Ni2Te3O8 (C2/c)

The starting structure is Materials Project mp-17360.

Method
VASP relaxed the atoms and the lattice in PBE+U, with PBE PAW potentials (O, Ni_pv, Te), a 520 eV cutoff, Gaussian smearing of 0.05 eV, U = 6.2 eV on Ni d and 5×5×2 k-points along the computed cell's own vectors. r2SCAN was run once at that geometry, with no U, from the same starting spins. The spins are collinear and spin–orbit coupling is left out, so no moment has an orbital part. An atom's moment is the part within a sphere round it, so the atoms' moments needn't add up to the cell's. In a test, such moments on V to Ni lay typically 0.2 to 0.4 μB from measured ordered moments. In a test, a search of spin orders like the one below ended with antiparallel spins for three in four known antiferromagnets, and with parallel ones for seven in eight ferromagnets.

Computing times, on virtual CPUs of a shared server
Method | k-points | Work | Runs | Total CPU time
PBE+U (VASP) | 5×5×2 | 1 cell of 26 atoms, relaxed | 6 | 4.6 h
r2SCAN (VASP) | 5×5×2 | 1 cell of 26 atoms, fixed geometry | 1 | 77 min
A total includes any relaxation, mostly from another method's geometry, and further runs for band edges, spin states, other properties or references, whose cells and meshes can differ.

The PBE+U formation energy is against the pure elements, each relaxed by the same method but with no U on Ni. It includes the fitted corrections of Wang et al. (2021) that the Materials Project uses: −0.687 eV for each O and −2.541 eV for each Ni. In a test on known compounds, such values lay typically 0.05 eV per atom from measured enthalpies, and over 0.18 in one case of ten. It doesn't show whether the crystal is stable against other compounds.

Structure
The crystal is monoclinic (C2/c). Its 26-atom cell in extended XYZ format, in Å:
26
Lattice="6.2971 -2.6477 0.0009 6.2971 2.6477 0.0009 -1.7226 0 11.4909" pbc="T T T"
O 8.416 0.04 5.446
O 3.317 0.04 0.301
O 2.455 -0.04 6.046
O 7.555 -0.04 11.192
O 3.248 -0.825 3.487
O 8.485 -0.825 2.26
O 7.624 0.825 8.005
O 2.386 0.825 9.233
O 4.237 1.86 4.227
O 7.496 1.86 1.52
O 10.461 -0.278 7.409
O -0.451 -0.278 9.829
O 0.411 0.278 4.084
O 11.322 0.278 1.664
O 3.375 -1.86 9.973
O 6.635 -1.86 7.266
Ni 8.523 -0.94 7.411
Ni 1.488 -0.94 9.827
Ni 2.349 0.94 4.082
Ni 9.384 0.94 1.665
Te 5.866 1.724 2.874
Te 5.005 -1.724 8.619
Te 2.96 1.691 10.839
Te 7.05 1.691 6.399
Te 7.912 -1.691 0.654
Te 3.821 -1.691 5.093

Spin moments in μB, in the same order of atoms:
PBE+U: 0.01 −0.01 −0.01 0.01 0.00 0.00 0.00 0.00 −0.02 0.02 0.02 −0.02 −0.02 0.02 −0.02 0.02 1.79 −1.79 −1.79 1.79 0.00 0.00 0.00 0.00 0.00 0.00
r2SCAN: 0.02 −0.02 −0.02 0.02 0.00 0.00 0.00 0.00 −0.04 0.04 0.04 −0.04 −0.04 0.04 −0.04 0.04 1.68 −1.68 −1.68 1.68 0.00 0.00 0.00 0.00 0.00 0.00

Results
Property | Method and value
Net spin moment of the 26-atom cell | PBE+U gives 0.00 μB, r2SCAN gives 0.00 μB
Formation energy | PBE+U gives −1.463 eV/atom
Volume | PBE+U gives 14.74 Å³ per atom

In PBE+U the state given has antiparallel spins that cancel, and a gap at the computed k-points. Its spins started with sizes of 3 μB on Ni. The crystal was first relaxed from a start with parallel spins, and two other patterns of signs were then tried at that geometry. The lower lay 4 meV per atom of Ni below the first state, so it was relaxed in its turn and is the one given. The first had parallel spins, with a net moment of 8.00 μB for this cell. So small a difference leaves the true order open. The relaxation kept the symmetry of the atoms and their starting spins. Any distortions of under 0.02 Å were then averaged out.